Crystal record: Ni7Ag (Fmm2)

This crystal was modelled from Co7Ag (Fmm2; itself made from Co by substitution) by replacing Co by Ni.

Method
Structure relaxed by PBEsol in the program VASP. Also run on that structure: r2SCAN (VASP) and mBEEF (VASP). Relaxed separately: the machine-learned potential PET-OMat-S.

Computing times, on virtual CPUs of a shared Intel Xeon server
Method | k-points | One run
PBEsol (VASP) | 10×10×10 | not given
r2SCAN (VASP) | 10×10×10 | not given
mBEEF (VASP) | 10×10×10 | not given
PET-OMat-S | n/a | under 1 s on 1 CPU
PBEsol+DMFT (w2dynamics) | 8×8×8 | 14 min on 16 CPUs
One run is the wall time to compute the 8-atom cell from scratch, at fixed geometry with those k-points, plus any analysis of its bands, orbitals and charges, which differs between methods. DMFT's k-points and times are for primitive cells, which can have fewer atoms, and one run covers its bands and all the iterations of its loop.

mBEEF is a meta-GGA that was fitted to molecules, solids and adsorption together. The density of states is a broadened average over interpolated bands, and can be 20% or more from the value at the Fermi level itself. Bulk Ni7Ag was computed with parallel spins. At its relaxed geometry under PBEsol, one antiparallel start ends about 45 meV per magnetic atom higher, and no other order was tried.

Structure
The crystal is orthorhombic (Fmm2). Its primitive cell in POSCAR format:
Ni7Ag
1.0
-3.4932 2.1572 -4.3574
-1.3158 -2.1308 -4.3574
-4.8091 0.0264 0
Ni Ag
7 1
Direct
0.2008 0.7199 0.2801
0.7922 0.2952 0.2078
0.7199 0.2008 0.7992
0.2952 0.7922 0.7048
0.7026 0.7026 0.7974
0.2026 0.2026 0.2974
0.7913 0.7913 0.2087
0.2955 0.2955 0.7045

Stability
At 0 K, PET-OMat-S finds no imaginary vibration in a supercell of 64 atoms. In PBEsol it is unstable against its elements.

Properties
Property | Method and value
Formation energy (eV/atom) | PBEsol gives 0.157, PET-OMat-S gives 0.157
Spin moment per atom (μB) | PBEsol gives 0.49, r2SCAN gives 0.58, mBEEF gives 0.66
Volume per atom (Å³) | PBEsol gives 11.20, PET-OMat-S gives 11.65
Bulk modulus (GPa) | PET-OMat-S gives 182
Density of states at E_F (states/eV per atom) | PBEsol gives 1.78, r2SCAN gives 1.34, mBEEF gives 0.68

It has no band gap in PBEsol, and the states at the Fermi level are mainly Ni d. Dynamical mean-field theory (PBEsol+DMFT in w2dynamics; U = 8.5 eV and J = 0.93 eV on Ni d) describes the paramagnet at 600 K. Such results depend on U and J. The paramagnet is a Fermi liquid. It has a mass enhancement of 2.5 and no large unscreened d moment.